Crystal record: Zn2Hg2SSe3 (P-421m)

Zn2Hg2SSe3 was derived from Zn4SSe3 (I-42m; itself made from ZnSe by substitution) by making a 2 + 2 superlattice of Zn and Mg (001) planes, then replacing Mg by Hg.

How was it computed?
HSE06: hybrid DFT (VASP), gave the structure
r2SCAN: meta-GGA DFT (VASP), relaxed for itself

Computing times, on virtual CPUs of a shared Intel Xeon server
Method | k-points | One run
HSE06 (VASP) | 2×2×1 | 9.3 min on 2 CPUs
r2SCAN (VASP) | 4×4×2 | 5 min on 4 CPUs
B3PW91 (VASP) | 2×2×1 | 1.7 min on 6 CPUs
One run is the wall time to compute the 16-atom cell from scratch, at fixed geometry with those k-points, plus any analysis of its bands, orbitals and charges, which differs between methods. Semilocal runs correct the energies, forces and stresses of HSE06 (VASP) for a coarse k-mesh, and a single run's time leaves them out.

Spin-orbit coupling is left out of the properties listed below, though the crystal holds Hg. The formation energy's elemental references include the S8 molecule. Optical values are for the mean permittivity over polarisations, from direct transitions, broadened by 0.1 eV or more, and lack excitons, local fields and phonons. They have a k-mesh of their own (6×6×4), which can leave them a few per cent off. For HSE06 they come from its own bands, often on a coarser mesh. The onset of absorption is not the band gap. In tests on known crystals, it was typically 23% too low in PBEsol and 8% too low in r2SCAN, but 9% too high with the hybrid HSE06. The HSE06 k-mesh is coarse, which can put its gap about 0.1 eV off.

Where are the atoms?
The crystal is tetragonal (P-421m). Its primitive cell in POSCAR format:
Zn2Hg2SSe3
1.0
0 -5.8409 0
-5.8409 0 0
0 0 -11.8616
S Hg Zn Se
2 4 4 6
Direct
0 0 0.0242
0.5 0.5 0.4758
0.245 0.245 0.8899
0.755 0.755 0.8899
0.745 0.255 0.6101
0.255 0.745 0.6101
0.7401 0.7401 0.3663
0.2599 0.2599 0.3663
0.2401 0.7599 0.1337
0.7599 0.2401 0.1337
0 0.5 0.75
0.5 0 0.25
0.5 0 0.75
0 0.5 0.25
0.5 0.5 0.0252
0 0 0.4748

What is known of its stability?
At 0 K, the machine-learned potential SevenNet-0+D3(BJ) finds a vibration that is very soft or unstable.

What does the calculation predict?
Property | HSE06 | r2SCAN
Band gap (eV) | 0.97 | 0.40
Formation energy (eV/atom) | −0.572 | −0.533
Volume per atom (Å³) | 25.29 | 25.12
Onset of strong absorption (10 per μm), in eV | 2.43 | 1.85

In HSE06 the valence edge is mainly Se p; the conduction edge is mainly Hg s and Se s. All-electron WC in the program Elk disagrees on the band gap, giving 0.00 eV. Local-orbital LDA in the program SIESTA disagrees on the band gap, giving 0.00 eV. MS-B86bl in the program VASP has no result, as its relaxation didn't settle in 14 steps.